Tetragonal K2Cu2MnCdS4 from first principles

This crystal was modelled from KCuMnS2 (I-4m2; itself made from KLiMnS2 by substitution) by making a 1 + 1 superlattice of Mn and Cd (001) planes.

We optimised the atoms and lattice with plane-wave PBEsol in GPAW, keeping the symmetry. We then ran optB86b-vdW+U (VASP; U = 4.5 eV on Mn d, U = 5.2 eV on Cu d) on the result. For comparison we relaxed it with the machine-learned potential MACE-MPA-0.

Computing times, on virtual CPUs of a shared server
Method | k-points | One run
PBEsol (GPAW) | 7×7×2 | 2.3 min on 8 CPUs
optB86b-vdW+U (VASP) | 7×7×2 | not given
TPSS (VASP) | 7×7×2 | not given
MACE-MPA-0 | n/a | under 1 s on 1 CPU
One run is the wall time to compute the 10-atom cell from scratch, at fixed geometry with those k-points, plus any analysis of its bands, orbitals and charges, which differs between methods.

A machine-learned potential finds that this structure, once disturbed, distorts and gains at least 11 meV per atom. The formation energy's elemental references include antiferromagnetic fcc Mn and the S8 molecule. The spins were started parallel, and another order may lie lower.

Property | Method and value
Band gap (eV) | PBEsol gives 0.32, optB86b-vdW+U gives 1.24
Formation energy (eV/atom) | PBEsol gives −0.678, MACE-MPA-0 gives −0.690
Spin moment per atom (μB) | PBEsol gives 0.50, optB86b-vdW+U gives 0.50
Volume per atom (Å³) | PBEsol gives 20.60, MACE-MPA-0 gives 22.39
Harmonic-mean electron mass (m_e) | PBEsol gives 2.131
Harmonic-mean hole mass (m_e) | PBEsol gives 0.78

In PBEsol the valence edge is mainly Mn d and S p; the conduction edge is mainly Mn d.

At 0 K, MACE-MPA-0 finds it unstable, with imaginary vibration at the zone centre (down to 42i cm⁻¹).

Tetragonal, P-4m2 (No. 115), with a = 3.943 Å, c = 13.254 Å
S 2g (1/2, 0, 0.1171), 2g (1/2, 0, 0.3972)
K 2g (0, 1/2, 0.2549)
Cd 1a (0, 0, 0)
Mn 1c (1/2, 1/2, 1/2)
Cu 1b (1/2, 1/2, 0), 1d (0, 0, 1/2)